Computed properties of Sr2IrPt3Al4 (P-4m2)

The starting structure is a calculated one from the Alexandria database (agm004518932).

The geometry is from r2SCAN (our DFT code, 500 eV cutoff) under symmetry constraints. Values from the hybrid HSE06 (our DFT code), PBEsol (our DFT code) and the machine-learned potential PET-OMAD-S follow a separate relaxation.

Computing times, on virtual CPUs of a shared AMD EPYC server
Method | k-points | One run
r2SCAN (our DFT code) | 8×8×3 | 67 s on 1 CPU
PBEsol (our DFT code) | 8×8×3 | 43 s on 1 CPU
r2SCAN+SOC (our DFT code) | 8×8×3 | 79 s on 2 CPUs
HSE06 (our DFT code) | 8×8×3 | 65 s on 6 CPUs
PET-OMAD-S | n/a | under 1 s on 1 CPU
One run is the wall time to compute the 10-atom cell from scratch, at fixed geometry with those k-points, plus any analysis of its bands, orbitals and charges, which differs between methods.

HSE06 tends to make a metal's bands too wide and its moments too large, so a GGA is often nearer to measurement. The density of states is a broadened average over interpolated bands, and can be 20% or more from the value at the Fermi level itself.

The crystal is tetragonal (P-4m2). Its primitive cell in POSCAR format:
Sr2IrPt3Al4
1.0
4.3201 0 0
0 4.3201 0
0 0 10.3896
Al Sr Ir Pt
4 2 1 3
Direct
0.5 0.5 0.5
0 0 0.5
0 0.5 0.8794
0.5 0 0.1206
0 0.5 0.243
0.5 0 0.757
0 0 0
0.5 0.5 0
0 0.5 0.6303
0.5 0 0.3697

Property | r2SCAN | HSE06 | PBEsol | PET-OMAD-S
Formation energy (eV/atom) | −1.017 | −1.033 | −0.902 | −0.890
Volume per atom (Å³) | 19.39 | 19.34 | 19.07 | 19.02
Bulk modulus (GPa) | 111 | 109 | 112 | 105
Density of states at E_F (states/eV per atom) | 0.39 | 0.32 | 0.43 | n/a
Shear modulus (GPa) | 43 | 43 | 41 | 38
Debye temperature from elasticity (K) | 270 | 271 | 263 | 252
Highest phonon at Γ (cm⁻¹) | n/a | 354 | 347 | 345

It has no band gap in r2SCAN. It has none in HSE06 either. GAM in the program VASP disagrees on the formation energy, giving −0.377 eV/atom.

At 0 K, PBEsol finds no imaginary vibration at the zone centre.